LiCdFeF6 (P-31c)

The starting structure is Materials Project mp-1211087.

VASP relaxed the atoms and the lattice in PBE+U, with PBE PAW potentials (Li_sv, F, Fe_pv, Cd), a 520 eV cutoff, Gaussian smearing of 0.05 eV, U = 5.3 eV on Fe d and 5×5×3 k-points along the computed cell's own vectors. r2SCAN was run once at that geometry, with no U, from the same starting spins. The spins are collinear and spin–orbit coupling is left out, so no moment has an orbital part. An atom's moment is the part within a sphere round it, so the atoms' moments needn't add up to the cell's. In a test, such moments on V to Ni lay typically 0.2 to 0.4 μB from measured ordered moments. In a test, a search of spin orders like the one below ended with antiparallel spins for three in four known antiferromagnets, and with parallel ones for seven in eight ferromagnets.

Computing times, on virtual CPUs of a shared Intel Xeon server
Method | k-points | Work | Runs | Total CPU time
PBE+U (VASP) | 5×5×3 | 1 cell of 18 atoms, relaxed | 4 | 55 min
r2SCAN (VASP) | 5×5×3 | 1 cell of 18 atoms, fixed geometry | 1 | 57 min
A total includes any relaxation, mostly from another method's geometry, and further runs for band edges, spin states, other properties or references, whose cells and meshes can differ.

The PBE+U formation energy is against the pure elements, each relaxed by the same method but with no U on Fe. It includes the fitted corrections of Wang et al. (2021) that the Materials Project uses: −0.462 eV for each F and −2.256 eV for each Fe. In a test on known compounds, such values lay typically 0.05 eV per atom from measured enthalpies, and over 0.18 in one case of ten. It doesn't show whether the crystal is stable against other compounds.

Property | Method and value
Net spin moment of the 18-atom cell | PBE+U gives 0.00 μB, r2SCAN gives 0.00 μB
Formation energy | PBE+U gives −2.747 eV/atom
Volume | PBE+U gives 12.68 Å³ per atom

In PBE+U the state given has antiparallel spins that cancel, and a gap at the computed k-points. Its spins started with sizes of 5 μB on Fe. The crystal was first relaxed from a start with parallel spins, and one other pattern of signs was then tried at that geometry. That lay 1 meV per atom of Fe below the first state, so it was relaxed in its turn and is the one given. The first had parallel spins, with a net moment of 10.00 μB for this cell. So small a difference leaves the true order open. The relaxation kept the symmetry of the atoms and their starting spins. Any distortions of under 0.02 Å were then averaged out.

The crystal is trigonal (P-31c). Its 18-atom cell in POSCAR format:
LiCdFeF6
1.0
5.2036 0 0
-2.6018 4.5065 0
0 0 9.7311
Li F Fe Cd
2 12 2 2
Direct
0.3333 0.6667 0.75
0.6667 0.3333 0.25
0.6518 0.0126 0.6386
0.3482 0.9874 0.3614
0.9874 0.6392 0.6386
0.6518 0.6392 0.8614
0.0126 0.3608 0.3614
0.3482 0.3608 0.1386
0.3608 0.3482 0.6386
0.9874 0.3482 0.8614
0.6392 0.6518 0.3614
0.0126 0.6518 0.1386
0.3608 0.0126 0.8614
0.6392 0.9874 0.1386
0.6667 0.3333 0.75
0.3333 0.6667 0.25
0 0 0.5
0 0 0

Spin moments in μB, in the same order of atoms:
PBE+U: 0.00 0.00 0.08 −0.08 0.08 0.08 −0.08 −0.08 0.08 0.08 −0.08 −0.08 0.08 −0.08 4.42 −4.42 0.00 0.00
r2SCAN: 0.00 0.00 0.10 −0.10 0.10 0.10 −0.10 −0.10 0.10 0.10 −0.10 −0.10 0.10 −0.10 4.29 −4.29 0.00 0.00

The measured lattice constant a is 5.11 Å (Viebahn et al., 1969), while PBE+U gives 5.204 Å. The measured lattice constant c is 9.534 Å (Viebahn et al., 1969), while PBE+U gives 9.731 Å.